Relaxed structures: SnPtS4

In SnPtS4, one S atom in 16 (next to 1 Pt and 2 Sn) was replaced by Cl, Br or Te. All runs used one cell of 24 atoms, in which the atoms and the lattice relaxed.

Cl substituting for S (next to 1 Pt and 2 Sn) in SnPtS4 (P2/m), 1 in 16, relaxed in PBE+D3(BJ) (VASP):
24
Lattice="-5.2969 0 -6.2357 5.3642 0 -6.2915 5.3306 -7.2683 -0.0279" pbc="T T T"
Pt 0.087 0 -12.484
S 4.129 -5.48 -11.617
S 1.5 -3.596 -10.588
S 1.536 0 -10.513
Sn 5.396 -5.472 -9.409
Sn 0.065 -1.796 -9.381
S 3.97 -3.615 -8.253
S -1.365 0 -8.212
S 1.291 -5.473 -7.199
S 6.634 -5.44 -7.188
S 1.303 -1.829 -7.16
Pt 0.026 -3.653 -6.265
Pt 5.357 -3.616 -6.293
Pt 0.021 0 -6.243
S 4.078 -5.442 -5.358
S 4.095 -1.788 -5.354
S -1.253 -1.826 -5.33
S 1.466 -3.672 -4.324
S 1.382 0 -4.261
Sn 5.415 -5.358 -3.196
Sn 0.084 -1.91 -3.168
Cl -1.594 0 -2.12
S 3.936 -3.653 -1.99
S 1.257 -1.795 -0.936

Br substituting for S (next to 1 Pt and 2 Sn) in SnPtS4 (P2/m), 1 in 16, relaxed in PBE+D3(BJ) (VASP):
24
Lattice="-5.3526 0 -6.2411 5.4237 0 -6.2991 5.3881 -7.2801 -0.029" pbc="T T T"
Pt 0.073 0 -12.498
S 4.185 -5.488 -11.621
S 1.514 -3.588 -10.606
S 1.549 0 -10.523
Sn 5.463 -5.488 -9.42
Sn 0.075 -1.792 -9.391
S 4.041 -3.631 -8.267
S -1.354 0 -8.217
S 1.288 -5.491 -7.204
S 6.696 -5.437 -7.188
S 1.308 -1.843 -7.159
Pt 0.029 -3.664 -6.273
Pt 5.417 -3.616 -6.302
Pt 0.033 0 -6.247
S 4.148 -5.447 -5.369
S 4.149 -1.792 -5.35
S -1.24 -1.833 -5.34
S 1.478 -3.692 -4.336
S 1.396 0 -4.268
Sn 5.496 -5.351 -3.21
Sn 0.108 -1.929 -3.181
Br -1.73 0 -2.111
S 4.006 -3.649 -1.997
S 1.252 -1.789 -0.933

Te substituting for S (next to 1 Pt and 2 Sn) in SnPtS4 (P2/m), 1 in 16, relaxed in PBE+D3(BJ) (VASP):
24
Lattice="-5.3516 0 -6.2575 5.439 0 -6.3298 5.3953 -7.3005 -0.0362" pbc="T T T"
Pt 0.06 0 -12.55
S 4.189 -5.479 -11.671
S 1.5 -3.616 -10.635
S 1.508 0 -10.579
Sn 5.475 -5.489 -9.466
Sn 0.08 -1.811 -9.429
S 4.078 -3.684 -8.303
S -1.316 0 -8.251
Te 3.694 0 -8.325
S 1.304 -5.51 -7.211
S 6.744 -5.449 -7.225
S 1.349 -1.852 -7.189
Pt 0.048 -3.668 -6.3
Pt 5.444 -3.632 -6.336
Pt 0.075 0 -6.291
S 4.185 -5.464 -5.446
S -1.21 -1.836 -5.41
S 4.145 -1.821 -5.377
S 1.457 -3.684 -4.342
S 1.453 0 -4.323
Sn 5.465 -5.423 -3.224
Sn 0.069 -1.877 -3.188
S 4.034 -3.617 -2.009
S 1.26 -1.79 -0.917
